Relaxed structures: FeAsS

Films of FeAsS with (001) faces were cut to different thicknesses. Each has the bulk's composition, and bare surfaces. The in-plane lattice was held at the bulk's, and all atoms relaxed.

FeAsS (P21/c), relaxed in LDA (GPAW):
{"group": "P2_1/c", "cell": {"a": 5.621, "b": 5.55, "c": 5.644, "beta": 112.23}, "sites": [["As", "4e", 0.1465, 0.633, 0.372], ["Fe", "4e", 0.2881, 0.0093, 0.2971], ["S", "4e", 0.3482, 0.134, 0.6771]]}

The (001) surface of FeAsS (P21/c), 5.2 Å film, relaxed in LDA (GPAW) (doubtful):
12
Lattice="5.5501 0 0 0 5.621 0 0 0 16.895" pbc="T T F"
As 0.847 1.009 6.816
S 2.069 3.841 6.79
Fe 2.758 1.937 7.353
S 4.812 2.659 7.449
Fe 0.167 4.613 7.43
As 3.62 5.451 7.444
S 0.738 5.102 9.446
Fe 2.792 0.203 9.542
As 1.931 2.31 9.451
Fe 5.383 3.149 9.465
As 4.703 1.131 10.079
S 3.481 3.921 10.105

The (001) surface of FeAsS (P21/c), 7.8 Å film, relaxed in LDA (GPAW) (doubtful):
18
Lattice="5.5501 0 0 0 5.621 0 0 0 19.5109" pbc="T T F"
As 0.794 1.037 6.743
S 2.028 3.959 6.796
Fe 2.759 2.034 7.101
S 4.779 2.685 7.447
Fe 0.114 4.655 7.442
As 3.538 5.547 7.599
As 2.002 2.167 9.21
S 0.745 5.079 9.393
Fe 5.486 3.113 9.519
Fe 2.711 0.098 9.991
S 3.52 3.753 10.118
As 4.777 1.044 10.301
As 0.763 3.284 11.912
S 2.004 0.525 12.064
Fe 2.889 4.177 12.068
Fe 5.534 1.176 12.41
S 4.803 4.872 12.715
As 3.569 2.173 12.768

The (001) surface of FeAsS (P21/c), 10.5 Å film, relaxed in LDA (GPAW) (doubtful):
24
Lattice="5.5501 0 0 0 5.621 0 0 0 22.1267" pbc="T T F"
As 0.798 1.055 6.735
S 2.033 3.985 6.803
Fe 2.763 2.056 7.079
S 4.781 2.709 7.434
Fe 0.118 4.676 7.443
As 3.543 5.574 7.631
As 2.015 2.163 9.197
S 0.753 5.093 9.39
Fe 5.485 3.123 9.517
Fe 2.727 0.092 9.997
S 3.516 3.733 10.141
As 4.817 1.04 10.378
As 0.733 3.241 11.749
S 2.034 0.548 11.986
Fe 2.823 4.189 12.129
Fe 0.065 1.157 12.609
S 4.797 4.809 12.737
As 3.535 2.118 12.93
As 2.008 4.327 14.495
S 0.769 1.571 14.692
Fe 5.432 5.226 14.683
Fe 2.788 2.225 15.048
S 3.518 0.296 15.324
As 4.753 3.225 15.392
